Relaxed structures: LiAg2In

In LiAg2In, every In atom was replaced by Al or Sn. Each began in the structure of LiAg2In, and the atoms and the lattice relaxed within its symmetry.

LiAg2In (Fm-3m), relaxed in LAK (VASP):
{"group": "Fm-3m", "cell": {"a": 6.789}, "sites": [["Ag", "8c", 0.25, 0.25, 0.25], ["In", "4a", 0, 0, 0], ["Li", "4b", 0, 0, 0.5]]}

LiAg2Al (Fm-3m), relaxed in PBEsol (VASP):
{"group": "Fm-3m", "cell": {"a": 6.238}, "sites": [["Ag", "8c", 0.25, 0.25, 0.25], ["Al", "4a", 0, 0, 0], ["Li", "4b", 0, 0, 0.5]]}

LiAg2Al (Fm-3m), relaxed in LAK (VASP):
{"group": "Fm-3m", "cell": {"a": 6.433}, "sites": [["Ag", "8c", 0.25, 0.25, 0.25], ["Al", "4a", 0, 0, 0], ["Li", "4b", 0, 0, 0.5]]}

LiAg2Sn (Fm-3m), relaxed in LAK (VASP):
{"group": "Fm-3m", "cell": {"a": 6.821}, "sites": [["Ag", "8c", 0.25, 0.25, 0.25], ["Li", "4b", 0, 0, 0.5], ["Sn", "4a", 0, 0, 0]]}

LiAg2Al (Fm-3m), held on the lattice of LiAg2In, relaxed in PBEsol (VASP):
{"group": "Fm-3m", "cell": {"a": 6.506}, "sites": [["Ag", "8c", 0.25, 0.25, 0.25], ["Al", "4a", 0, 0, 0], ["Li", "4b", 0, 0, 0.5]]}

LiAg2Al (Fm-3m), held on the lattice of LiAg2In, relaxed in LAK (VASP):
{"group": "Fm-3m", "cell": {"a": 6.789}, "sites": [["Ag", "8c", 0.25, 0.25, 0.25], ["Al", "4a", 0, 0, 0], ["Li", "4b", 0, 0, 0.5]]}
